Relaxed structures: In7PAs4Sb2

Biaxial strain was applied to In7PAs4Sb2 in the (10-10) plane. Positive strain is tensile. Indices refer to the conventional cell of the ordered crystal (R3m). The atoms and the rest of the lattice relaxed, so that the only stress is the imposed one.

In7PAs4Sb2 (R3m), +1.5% biaxial strain in the (10-10) plane, relaxed in r2SCAN:
{"group": "Cm", "cell": {"a": 7.516, "b": 4.456, "c": 25.653, "beta": 96.13}, "sites": [["As", "2a", 0.0752, 0.5, 0.7213], ["As", "2a", 0.2112, 0.5, 0.1316], ["As", "2a", 0.3625, 0.5, 0.5823], ["As", "2a", 0.4983, 0.5, 0.9925], ["In", "2a", 0.0386, 0.5, 0.6167], ["In", "2a", 0.1049, 0, 0.3224], ["In", "2a", 0.1743, 0.5, 0.0266], ["In", "2a", 0.2514, 0, 0.7557], ["In", "2a", 0.3245, 0.5, 0.4782], ["In", "2a", 0.3873, 0, 0.1658], ["In", "2a", 0.4621, 0.5, 0.8876], ["P", "2a", 0.2868, 0, 0.8572], ["Sb", "2a", 0.1464, 0, 0.4338], ["Sb", "2a", 0.4265, 0, 0.2783]]}

In7PAs4Sb2 (R3m), +1.5% biaxial strain in the (10-10) plane, relaxed in PBEsol:
{"group": "Cm", "cell": {"a": 7.478, "b": 4.437, "c": 25.526, "beta": 96.15}, "sites": [["As", "2a", 0.0753, 0.5, 0.7214], ["As", "2a", 0.2113, 0.5, 0.1316], ["As", "2a", 0.3627, 0.5, 0.5823], ["As", "2a", 0.4984, 0.5, 0.9925], ["In", "2a", 0.0387, 0.5, 0.6167], ["In", "2a", 0.1047, 0, 0.3224], ["In", "2a", 0.1743, 0.5, 0.0266], ["In", "2a", 0.2514, 0, 0.7558], ["In", "2a", 0.3244, 0.5, 0.4781], ["In", "2a", 0.3873, 0, 0.1658], ["In", "2a", 0.4619, 0.5, 0.8874], ["P", "2a", 0.2869, 0, 0.8573], ["Sb", "2a", 0.1464, 0, 0.4337], ["Sb", "2a", 0.4264, 0, 0.2782]]}

In7PAs4Sb2 (R3m), +3% biaxial strain in the (10-10) plane, relaxed in r2SCAN:
{"group": "Cm", "cell": {"a": 7.44, "b": 4.522, "c": 26.047, "beta": 96.46}, "sites": [["As", "2a", 0.0762, 0.5, 0.721], ["As", "2a", 0.2119, 0.5, 0.1314], ["As", "2a", 0.3636, 0.5, 0.582], ["As", "2a", 0.4991, 0.5, 0.9923], ["In", "2a", 0.0382, 0.5, 0.6169], ["In", "2a", 0.1034, 0, 0.3227], ["In", "2a", 0.1735, 0.5, 0.0268], ["In", "2a", 0.2508, 0, 0.7559], ["In", "2a", 0.3231, 0.5, 0.4783], ["In", "2a", 0.3865, 0, 0.1661], ["In", "2a", 0.4617, 0.5, 0.8878], ["P", "2a", 0.2875, 0, 0.8568], ["Sb", "2a", 0.1472, 0, 0.4338], ["Sb", "2a", 0.4272, 0, 0.2783]]}

In7PAs4Sb2 (R3m), +3% biaxial strain in the (10-10) plane, relaxed in PBEsol:
{"group": "Cm", "cell": {"a": 7.399, "b": 4.502, "c": 25.92, "beta": 96.53}, "sites": [["As", "2a", 0.0763, 0.5, 0.7211], ["As", "2a", 0.2122, 0.5, 0.1314], ["As", "2a", 0.3639, 0.5, 0.582], ["As", "2a", 0.4991, 0.5, 0.9922], ["In", "2a", 0.0382, 0.5, 0.6169], ["In", "2a", 0.1033, 0, 0.3227], ["In", "2a", 0.1734, 0.5, 0.0268], ["In", "2a", 0.2507, 0, 0.756], ["In", "2a", 0.323, 0.5, 0.4783], ["In", "2a", 0.3865, 0, 0.1662], ["In", "2a", 0.4615, 0.5, 0.8877], ["P", "2a", 0.2876, 0, 0.8569], ["Sb", "2a", 0.1472, 0, 0.4336], ["Sb", "2a", 0.4272, 0, 0.2782]]}

In7PAs4Sb2 (R3m), +4.5% biaxial strain in the (10-10) plane, relaxed in r2SCAN:
{"group": "Cm", "cell": {"a": 7.37, "b": 4.588, "c": 26.44, "beta": 96.76}, "sites": [["As", "2a", 0.077, 0.5, 0.7208], ["As", "2a", 0.2128, 0.5, 0.1312], ["As", "2a", 0.3645, 0.5, 0.5817], ["As", "2a", 0.4999, 0.5, 0.992], ["In", "2a", 0.0376, 0.5, 0.617], ["In", "2a", 0.1021, 0, 0.3229], ["In", "2a", 0.1729, 0.5, 0.027], ["In", "2a", 0.2503, 0, 0.756], ["In", "2a", 0.3216, 0.5, 0.4785], ["In", "2a", 0.3858, 0, 0.1663], ["In", "2a", 0.4614, 0.5, 0.888], ["P", "2a", 0.2881, 0, 0.8564], ["Sb", "2a", 0.1479, 0, 0.4338], ["Sb", "2a", 0.428, 0, 0.2784]]}

In7PAs4Sb2 (R3m), +4.5% biaxial strain in the (10-10) plane, relaxed in PBEsol:
{"group": "Cm", "cell": {"a": 7.315, "b": 4.568, "c": 26.31, "beta": 96.81}, "sites": [["As", "2a", 0.135, 0, 0.4182], ["As", "2a", 0.2868, 0, 0.8689], ["As", "2a", 0.4225, 0, 0.2791], ["As", "2a", 0.4998, 0.5, 0.0081], ["In", "2a", 0.0392, 0, 0.1122], ["In", "2a", 0.1146, 0.5, 0.8338], ["In", "2a", 0.1792, 0, 0.5213], ["In", "2a", 0.25, 0.5, 0.2438], ["In", "2a", 0.3276, 0, 0.9731], ["In", "2a", 0.3981, 0.5, 0.677], ["In", "2a", 0.4626, 0, 0.3828], ["P", "2a", 0.2116, 0.5, 0.1435], ["Sb", "2a", 0.071, 0.5, 0.7219], ["Sb", "2a", 0.352, 0.5, 0.5663]]}

In7PAs4Sb2 (R3m), +4.5% biaxial strain in the (10-10) plane, other dimensions held, relaxed in r2SCAN:
{"group": "Cm", "cell": {"a": 7.604, "b": 4.588, "c": 26.384, "beta": 95.51}, "sites": [["As", "2a", 0.0014, 0, 0.0077], ["As", "2a", 0.1366, 0, 0.4182], ["As", "2a", 0.2887, 0, 0.8685], ["As", "2a", 0.424, 0, 0.2791], ["In", "2a", 0.0385, 0, 0.1122], ["In", "2a", 0.1139, 0.5, 0.8339], ["In", "2a", 0.1766, 0, 0.522], ["In", "2a", 0.249, 0.5, 0.2443], ["In", "2a", 0.3267, 0, 0.9732], ["In", "2a", 0.3961, 0.5, 0.6775], ["In", "2a", 0.4617, 0, 0.3833], ["P", "2a", 0.2134, 0.5, 0.1435], ["Sb", "2a", 0.0717, 0.5, 0.721], ["Sb", "2a", 0.3518, 0.5, 0.5658]]}

In7PAs4Sb2 (R3m), +4.5% biaxial strain in the (10-10) plane, other dimensions held, relaxed in PBEsol:
{"group": "Cm", "cell": {"a": 7.571, "b": 4.568, "c": 26.252, "beta": 95.52}, "sites": [["As", "2a", 0.0015, 0, 0.0077], ["As", "2a", 0.1363, 0, 0.4182], ["As", "2a", 0.2887, 0, 0.8684], ["As", "2a", 0.4237, 0, 0.279], ["In", "2a", 0.0387, 0, 0.1124], ["In", "2a", 0.1142, 0.5, 0.8338], ["In", "2a", 0.1764, 0, 0.522], ["In", "2a", 0.249, 0.5, 0.2442], ["In", "2a", 0.327, 0, 0.9732], ["In", "2a", 0.3962, 0.5, 0.6774], ["In", "2a", 0.4617, 0, 0.3833], ["P", "2a", 0.2132, 0.5, 0.1434], ["Sb", "2a", 0.0717, 0.5, 0.721], ["Sb", "2a", 0.3517, 0.5, 0.5659]]}
